Relaxed structures: Cu3P2O8

In Cu3P2O8, every Cu atom was replaced by Co, Zn, Pd or Cd. Each began in the structure of Cu3P2O8, and the atoms and the lattice relaxed within its symmetry.

Cu3P2O8 (P-1), spin-polarized, not the ground state, relaxed in r2SCAN:
{"group": "P-1", "cell": {"a": 4.848, "b": 5.345, "c": 6.176, "alpha": 72.77, "beta": 87.3, "gamma": 68.64}, "sites": [["Cu", "1a", 0, 0, 0], ["Cu", "2i", 0.2727, 0.2164, 0.3192], ["O", "2i", 0.1536, 0.6428, 0.6565], ["O", "2i", 0.2276, 0.2254, 0.006], ["O", "2i", 0.3324, 0.6589, 0.1681], ["O", "2i", 0.3759, 0.1429, 0.638], ["P", "2i", 0.3587, 0.3464, 0.7801]]}

Cu3P2O8 (P-1), spin-polarized, not the ground state, relaxed in PBEsol:
{"group": "P-1", "cell": {"a": 4.841, "b": 5.371, "c": 6.187, "alpha": 73.03, "beta": 87.48, "gamma": 68.52}, "sites": [["Cu", "1a", 0, 0, 0], ["Cu", "2i", 0.2713, 0.2163, 0.3192], ["O", "2i", 0.1531, 0.6384, 0.6557], ["O", "2i", 0.2271, 0.2223, 0.0076], ["O", "2i", 0.3306, 0.6607, 0.1662], ["O", "2i", 0.3759, 0.1378, 0.6387], ["P", "2i", 0.3593, 0.3423, 0.7812]]}

Cu3P2O8 (P-1), spin-polarized, not the ground state, relaxed in HSE06:
{"group": "P-1", "cell": {"a": 4.878, "b": 5.446, "c": 6.197, "alpha": 73.34, "beta": 87.53, "gamma": 67.99}, "sites": [["Cu", "1a", 0, 0, 0], ["Cu", "2i", 0.2715, 0.214, 0.3194], ["O", "2i", 0.1512, 0.6302, 0.661], ["O", "2i", 0.2263, 0.2229, 0.005], ["O", "2i", 0.3355, 0.6683, 0.1646], ["O", "2i", 0.3782, 0.1408, 0.6379], ["P", "2i", 0.3577, 0.3392, 0.7827]]}

Co3P2O8 (P-1), spin-polarized, relaxed in r2SCAN:
{"group": "P-1", "cell": {"a": 4.937, "b": 5.143, "c": 6.47, "alpha": 74.08, "beta": 86.95, "gamma": 67.29}, "sites": [["Co", "1a", 0, 0, 0], ["Co", "2i", 0.293, 0.2425, 0.3156], ["O", "2i", 0.1387, 0.6809, 0.6833], ["O", "2i", 0.2418, 0.2265, 0.9931], ["O", "2i", 0.3408, 0.6285, 0.1721], ["O", "2i", 0.3954, 0.1713, 0.63], ["P", "2i", 0.3548, 0.3679, 0.7827]]}

Co3P2O8 (P-1), spin-polarized, relaxed in PBEsol:
{"group": "P-1", "cell": {"a": 4.895, "b": 5.147, "c": 6.46, "alpha": 73.34, "beta": 86.99, "gamma": 67.88}, "sites": [["Co", "1a", 0, 0, 0], ["Co", "2i", 0.2996, 0.2396, 0.3136], ["O", "2i", 0.1297, 0.6749, 0.6733], ["O", "2i", 0.2389, 0.2232, 0.9969], ["O", "2i", 0.3439, 0.6223, 0.1751], ["O", "2i", 0.3959, 0.1623, 0.632], ["P", "2i", 0.3512, 0.3658, 0.7804]]}

Zn3P2O8 (P-1), relaxed in r2SCAN:
{"group": "P-1", "cell": {"a": 4.938, "b": 5.146, "c": 6.5, "alpha": 72.63, "beta": 86.32, "gamma": 67.5}, "sites": [["O", "2i", 0.1359, 0.6778, 0.6691], ["O", "2i", 0.2365, 0.2273, 0.9902], ["O", "2i", 0.3463, 0.6259, 0.1797], ["O", "2i", 0.3944, 0.1627, 0.631], ["P", "2i", 0.3524, 0.3655, 0.7749], ["Zn", "1a", 0, 0, 0], ["Zn", "2i", 0.2859, 0.2447, 0.3113]]}

Zn3P2O8 (P-1), relaxed in PBEsol:
{"group": "P-1", "cell": {"a": 4.94, "b": 5.144, "c": 6.526, "alpha": 72.81, "beta": 86.4, "gamma": 67.37}, "sites": [["O", "2i", 0.1328, 0.6781, 0.6689], ["O", "2i", 0.2359, 0.2255, 0.9908], ["O", "2i", 0.347, 0.6248, 0.1791], ["O", "2i", 0.395, 0.1599, 0.6309], ["P", "2i", 0.3512, 0.3645, 0.7752], ["Zn", "1a", 0, 0, 0], ["Zn", "2i", 0.2871, 0.2466, 0.311]]}

Pd3P2O8 (P-1), relaxed in PBEsol:
{"group": "P-1", "cell": {"a": 5.147, "b": 6.193, "c": 6.195, "alpha": 102.22, "beta": 92.41, "gamma": 110.01}, "sites": [["O", "2i", 0.1095, 0.7239, 0.8792], ["O", "2i", 0.3167, 0.4522, 0.6607], ["O", "2i", 0.3862, 0.226, 0.998], ["O", "2i", 0.4866, 0.118, 0.3486], ["P", "2i", 0.375, 0.7007, 0.7982], ["Pd", "1a", 0, 0, 0], ["Pd", "2i", 0.4388, 0.1871, 0.6768]]}

Pd3P2O8 (P-1), relaxed in HSE06:
{"group": "P-1", "cell": {"a": 5.14, "b": 6.231, "c": 6.235, "alpha": 101.98, "beta": 108.44, "gamma": 92.99}, "sites": [["O", "2i", 0.1149, 0.8744, 0.7288], ["O", "2i", 0.333, 0.6701, 0.4608], ["O", "2i", 0.3864, 0.9982, 0.2161], ["O", "2i", 0.4954, 0.3526, 0.1235], ["P", "2i", 0.3797, 0.7981, 0.7041], ["Pd", "1a", 0, 0, 0], ["Pd", "2i", 0.4435, 0.6787, 0.1876]]}

Cd3P2O8 (P-1), relaxed in PBEsol:
{"group": "P-1", "cell": {"a": 5.266, "b": 5.325, "c": 6.879, "alpha": 79.76, "beta": 87.22, "gamma": 64.89}, "sites": [["Cd", "1a", 0, 0, 0], ["Cd", "2i", 0.3009, 0.2568, 0.3061], ["O", "2i", 0.1459, 0.6847, 0.7195], ["O", "2i", 0.2542, 0.2423, 0.9806], ["O", "2i", 0.3523, 0.6463, 0.1851], ["O", "2i", 0.3576, 0.1888, 0.6307], ["P", "2i", 0.3477, 0.372, 0.7868]]}

Cd3P2O8 (P-1), relaxed in HSE06:
{"group": "P-1", "cell": {"a": 5.233, "b": 5.485, "c": 6.873, "alpha": 77.53, "beta": 86.57, "gamma": 66.27}, "sites": [["Cd", "1a", 0, 0, 0], ["Cd", "2i", 0.2967, 0.2645, 0.3098], ["O", "2i", 0.1574, 0.6518, 0.7026], ["O", "2i", 0.2523, 0.2395, 0.9833], ["O", "2i", 0.3512, 0.6506, 0.1833], ["O", "2i", 0.3742, 0.1705, 0.6395], ["P", "2i", 0.3548, 0.3567, 0.785]]}

Cd3P2O8 (P-1), held on the lattice of Cu3P2O8, relaxed in r2SCAN:
{"group": "P-1", "cell": {"a": 4.85, "b": 5.344, "c": 6.175, "alpha": 72.74, "beta": 87.3, "gamma": 68.63}, "sites": [["Cd", "1a", 0, 0, 0], ["Cd", "2i", 0.2651, 0.2568, 0.3659], ["O", "2i", 0.189, 0.2631, 0.6859], ["O", "2i", 0.1978, 0.715, 0.7378], ["O", "2i", 0.3321, 0.6819, 0.2675], ["O", "2i", 0.3323, 0.2412, 0.0475], ["P", "2i", 0.3508, 0.3937, 0.8017]]}

Cd3P2O8 (P-1), held on the lattice of Cu3P2O8, relaxed in PBEsol:
{"group": "P-1", "cell": {"a": 4.841, "b": 5.371, "c": 6.187, "alpha": 73.02, "beta": 87.48, "gamma": 68.52}, "sites": [["Cd", "1a", 0, 0, 0], ["Cd", "2i", 0.3005, 0.2526, 0.3447], ["O", "2i", 0.1921, 0.7044, 0.7182], ["O", "2i", 0.2237, 0.2275, 0.6675], ["O", "2i", 0.295, 0.2413, 0.0279], ["O", "2i", 0.3224, 0.682, 0.2548], ["P", "2i", 0.3473, 0.3848, 0.7868]]}
